Computed properties of CaCu2Zn3O6 (P31m)

CaCu2Zn3O6 was derived from MgCd2Zn3O6 (P31m; itself made from ZnO by substitution) by replacing Cd by Cu, then replacing Mg by Ca.

r2SCAN: meta-GGA DFT (our DFT code), gave the structure
PBEsol: plane-wave DFT (our DFT code), relaxed for itself

Computing times, on virtual CPUs of a shared AMD EPYC server
Method | k-points | One run
r2SCAN (our DFT code) | 7×7×7 | 2.9 min on 1 CPU
PBEsol (our DFT code) | 7×7×7 | 85 s on 1 CPU
PBEsol+DMFT (w2dynamics) | 6×8×8 | not given
One run is the wall time to compute the 12-atom cell from scratch, at fixed geometry with those k-points, plus any analysis of its bands, orbitals and charges, which differs between methods. DMFT's k-points and times are for primitive cells, which can have fewer atoms, and one run covers its bands and all the iterations of its loop.

r2SCAN often misses the gap of magnetic compounds like this one. Bulk CaCu2Zn3O6 was computed with parallel spins. At its relaxed geometry under PBEsol, the lower of two antiparallel starts ends within 15 meV per magnetic atom, so the true order is left open.

Formation energy (eV/atom): r2SCAN gives −1.473, PBEsol gives −1.323
Spin moment per atom (μB): r2SCAN gives 0.17, PBEsol gives 0.17
Volume per atom (Å³): r2SCAN gives 12.42, PBEsol gives 12.32
Bulk modulus (GPa): r2SCAN gives 133, PBEsol gives 130

It has no band gap in r2SCAN, and the states at the Fermi level are mainly Cu d and O p. Local-orbital BLYP in the program SIESTA disagrees on the spin moment per atom, giving 0.00 μB. The hybrid HSE06 in our DFT code has no result, as its electronic state failed the program's own checks. The hybrid HSE06 in the program VASP has no result, as it failed a test of convergence. Dynamical mean-field theory (PBEsol+DMFT in w2dynamics; U = 9.4 eV and J = 0.98 eV on Cu d; a static U of 8 eV on O p) describes the paramagnet at 600 K. Such results depend on U and J, and a gap is typically 0.6 eV off. The paramagnet is an insulator, whose gap is set by a wide band with few states. It has a gap of about 3.1 eV and unscreened d moments of up to 0.9 μB.

At 0 K, PBEsol finds no imaginary vibration at the zone centre.

The crystal is trigonal (P31m). Its primitive cell in extended XYZ format, in Å:
12
Lattice="5.6512 0 0 -2.8256 4.8941 0 0 0 5.3907" pbc="T T T"
O 1.063 1.842 4.669
O 0 3.263 2.022
O 3.524 0 4.669
O 2.826 1.631 2.022
O -1.762 3.052 4.669
O 0 0 2.286
Ca 0 0 5.372
Zn 0.976 1.69 2.71
Zn 3.7 0 2.71
Zn -1.85 3.204 2.71
Cu 0 3.263 0.014
Cu 2.826 1.631 0.014